Relaxed structures: ThSb

In ThSb, every Sb atom was replaced by P, As, Sn or Bi. Each began in the structure of ThSb, and the atoms and the lattice relaxed within its symmetry.

ThSb (Pm-3m), relaxed in PBEsol+SOC (our DFT code):
{"group": "Pm-3m", "cell": {"a": 3.807}, "sites": [["Sb", "1a", 0, 0, 0], ["Th", "1b", 0.5, 0.5, 0.5]]}

ThSb (Pm-3m), relaxed in r2SCAN+D3(BJ)-ATM (our DFT code):
{"group": "Pm-3m", "cell": {"a": 3.848}, "sites": [["Sb", "1a", 0, 0, 0], ["Th", "1b", 0.5, 0.5, 0.5]]}

ThP (Pm-3m), relaxed in r2SCAN (our DFT code):
{"group": "Pm-3m", "cell": {"a": 3.558}, "sites": [["P", "1a", 0, 0, 0], ["Th", "1b", 0.5, 0.5, 0.5]]}

ThP (Pm-3m), relaxed in PBEsol (VASP):
{"group": "Pm-3m", "cell": {"a": 3.51}, "sites": [["P", "1a", 0, 0, 0], ["Th", "1b", 0.5, 0.5, 0.5]]}

ThP (Pm-3m), relaxed in PBEsol+SOC (our DFT code):
{"group": "Pm-3m", "cell": {"a": 3.506}, "sites": [["P", "1a", 0, 0, 0], ["Th", "1b", 0.5, 0.5, 0.5]]}

ThP (Pm-3m), relaxed in r2SCAN+D3(BJ)-ATM (our DFT code):
{"group": "Pm-3m", "cell": {"a": 3.543}, "sites": [["P", "1a", 0, 0, 0], ["Th", "1b", 0.5, 0.5, 0.5]]}

ThAs (Pm-3m), relaxed in r2SCAN (our DFT code):
{"group": "Pm-3m", "cell": {"a": 3.65}, "sites": [["As", "1a", 0, 0, 0], ["Th", "1b", 0.5, 0.5, 0.5]]}

ThAs (Pm-3m), relaxed in PBEsol (VASP):
{"group": "Pm-3m", "cell": {"a": 3.606}, "sites": [["As", "1a", 0, 0, 0], ["Th", "1b", 0.5, 0.5, 0.5]]}

ThAs (Pm-3m), relaxed in PBEsol+SOC (our DFT code):
{"group": "Pm-3m", "cell": {"a": 3.602}, "sites": [["As", "1a", 0, 0, 0], ["Th", "1b", 0.5, 0.5, 0.5]]}

ThAs (Pm-3m), relaxed in r2SCAN+D3(BJ)-ATM (our DFT code):
{"group": "Pm-3m", "cell": {"a": 3.636}, "sites": [["As", "1a", 0, 0, 0], ["Th", "1b", 0.5, 0.5, 0.5]]}

ThSn (Pm-3m), unstable to distortion according to a learned potential, relaxed in PBEsol (VASP):
{"group": "Pm-3m", "cell": {"a": 3.826}, "sites": [["Sn", "1a", 0, 0, 0], ["Th", "1b", 0.5, 0.5, 0.5]]}

ThSn (Pm-3m), unstable to distortion according to a learned potential, relaxed in PBEsol+SOC (our DFT code):
{"group": "Pm-3m", "cell": {"a": 3.822}, "sites": [["Sn", "1a", 0, 0, 0], ["Th", "1b", 0.5, 0.5, 0.5]]}

ThSn (Pm-3m), unstable to distortion according to a learned potential, relaxed in r2SCAN+D3(BJ)-ATM (our DFT code):
{"group": "Pm-3m", "cell": {"a": 3.864}, "sites": [["Sn", "1a", 0, 0, 0], ["Th", "1b", 0.5, 0.5, 0.5]]}

ThBi (Pm-3m), relaxed in r2SCAN (our DFT code):
{"group": "Pm-3m", "cell": {"a": 3.939}, "sites": [["Bi", "1a", 0, 0, 0], ["Th", "1b", 0.5, 0.5, 0.5]]}

ThBi (Pm-3m), relaxed in PBEsol+SOC (our DFT code):
{"group": "Pm-3m", "cell": {"a": 3.88}, "sites": [["Bi", "1a", 0, 0, 0], ["Th", "1b", 0.5, 0.5, 0.5]]}

ThBi (Pm-3m), relaxed in r2SCAN+D3(BJ)-ATM (our DFT code):
{"group": "Pm-3m", "cell": {"a": 3.922}, "sites": [["Bi", "1a", 0, 0, 0], ["Th", "1b", 0.5, 0.5, 0.5]]}

ThBi (Pm-3m), held on the lattice of ThSb, relaxed in r2SCAN (our DFT code):
{"group": "Pm-3m", "cell": {"a": 3.865}, "sites": [["Bi", "1a", 0, 0, 0], ["Th", "1b", 0.5, 0.5, 0.5]]}

ThBi (Pm-3m), held on the lattice of ThSb, relaxed in PBEsol (VASP):
{"group": "Pm-3m", "cell": {"a": 3.811}, "sites": [["Bi", "1a", 0, 0, 0], ["Th", "1b", 0.5, 0.5, 0.5]]}

ThBi (Pm-3m), held on the lattice of ThSb, relaxed in PBEsol+SOC (our DFT code):
{"group": "Pm-3m", "cell": {"a": 3.807}, "sites": [["Bi", "1a", 0, 0, 0], ["Th", "1b", 0.5, 0.5, 0.5]]}

ThBi (Pm-3m), held on the lattice of ThSb, relaxed in r2SCAN+D3(BJ)-ATM (our DFT code):
{"group": "Pm-3m", "cell": {"a": 3.848}, "sites": [["Bi", "1a", 0, 0, 0], ["Th", "1b", 0.5, 0.5, 0.5]]}
